YbGeBiCl (R3m)

YbGeBiCl was derived from YbGeAsCl (R3m; itself made from YbTe by substitution) by replacing As by Bi.

Method
VASP relaxed the cell in rev-vdW-DF2, with PBE PAW potentials (Cl, Ge_d, Yb_2, Bi_d), a 500 eV cutoff, Gaussian smearing of 0.02 eV. That geometry also served for r2SCAN+rVV10 (VASP).

Computing times, on virtual CPUs of a shared server
Method | k-points | One run
rev-vdW-DF2 (VASP) | 9×9×9 | 3.3 min on 1 CPU
r2SCAN+rVV10 (VASP) | 9×9×9 | 7.2 min on 2 CPUs
One run is the wall time to compute the 4-atom cell from scratch, at fixed geometry with those k-points, plus any analysis of its bands, orbitals and charges, which differs between methods.

A machine-learned potential finds that this structure, once disturbed, distorts and gains at least 221 meV per atom. Spin-orbit coupling is left out of the properties listed below, though the crystal holds Bi. rev-vdW-DF2: The 4f electrons are frozen in the core as in Yb2+, so there are no 4f levels or moments. r2SCAN+rVV10: The 4f electrons are frozen in the core as in Yb2+, so there are no 4f levels or moments. rev-vdW-DF2 (VASP): With the Yb_2 pseudopotential, volumes can be far from those in all-electron runs with the same functional: YbO's is 5% smaller and YbF2's over 10% smaller, while YbS's is 4% larger.

Structure
{"space_group": "R3m (No. 160, hexagonal axes)", "abc_angstrom": [4.238, 4.238, 22.165], "angles": [90, 90, 120], "sites": [["Cl", "3a", 0, 0, 0.4797], ["Ge", "3a", 0, 0, 0.2652], ["Bi", "3a", 0, 0, 0.997], ["Yb", "3a", 0, 0, 0.7581]]}

Properties
Property | rev-vdW-DF2 | r2SCAN+rVV10
Band gap (eV) | 0.58 | 0.71
Formation energy (eV/atom) | −1.031 | n/a
Volume per atom (Å³) | 28.73 | n/a
Harmonic-mean electron mass (m_e) | 0.231 | n/a

In rev-vdW-DF2 the gap is indirect; the conduction edge is mainly Ge p.